Tetragonal FeCo3Ni3Ge from first principles

The starting structure is that of Ni3Fe (Pm-3m), with half of the Ni replaced by Co and half of the Fe replaced by Ge in one ordered arrangement.

The geometry is from PBEsol (420 eV cutoff) under symmetry constraints. Values from the machine-learned potential PET-OMat-S follow a separate relaxation.

Computing times, on virtual CPUs of a shared Intel Xeon (Granite Rapids) server
Method | k-points | One run
PBEsol | 12×12×6 | 90 s on 8 CPUs
PET-OMat-S | n/a | under 1 s on 1 CPU
One run is the wall time to compute the 8-atom cell from scratch, at fixed geometry with those k-points, plus any analysis of its bands, orbitals and charges, which differs between methods.

The density of states is a broadened average over interpolated bands, and can be 20% or more from the value at the Fermi level itself. Bulk FeCo3Ni3Ge was computed with parallel spins. At its relaxed geometry under PBEsol, one antiparallel start ends within 15 meV per magnetic atom, so the true order is left open. The k-mesh alone can make changes of about 3% in the density of states, so its trend here is hardly resolved.

Formation energy (eV/atom): PBEsol gives −0.123, PET-OMat-S gives −0.103
Spin moment per atom (μB): PBEsol gives 0.93
Volume per atom (Å³): PBEsol gives 10.74, PET-OMat-S gives 11.15
Bulk modulus (GPa): PET-OMat-S gives 154
Density of states at E_F (states/eV per atom): PBEsol gives 0.93

It has no band gap in PBEsol, and the states at the Fermi level are mainly Co d and Ni d.

At 0 K, PET-OMat-S finds no imaginary vibration in a supercell of 32 atoms.

{"space_group": "P4mm (No. 99)", "abc_angstrom": [3.515, 3.515, 6.952], "angles": [90, 90, 90], "sites": [["Fe", "1a", 0, 0, 0.5042], ["Co", "2c", 0, 0.5, 0.7442], ["Co", "1b", 0.5, 0.5, 0.5018], ["Ni", "1b", 0.5, 0.5, 0.9984], ["Ni", "2c", 0, 0.5, 0.2544], ["Ge", "1a", 0, 0, 0.9984]]}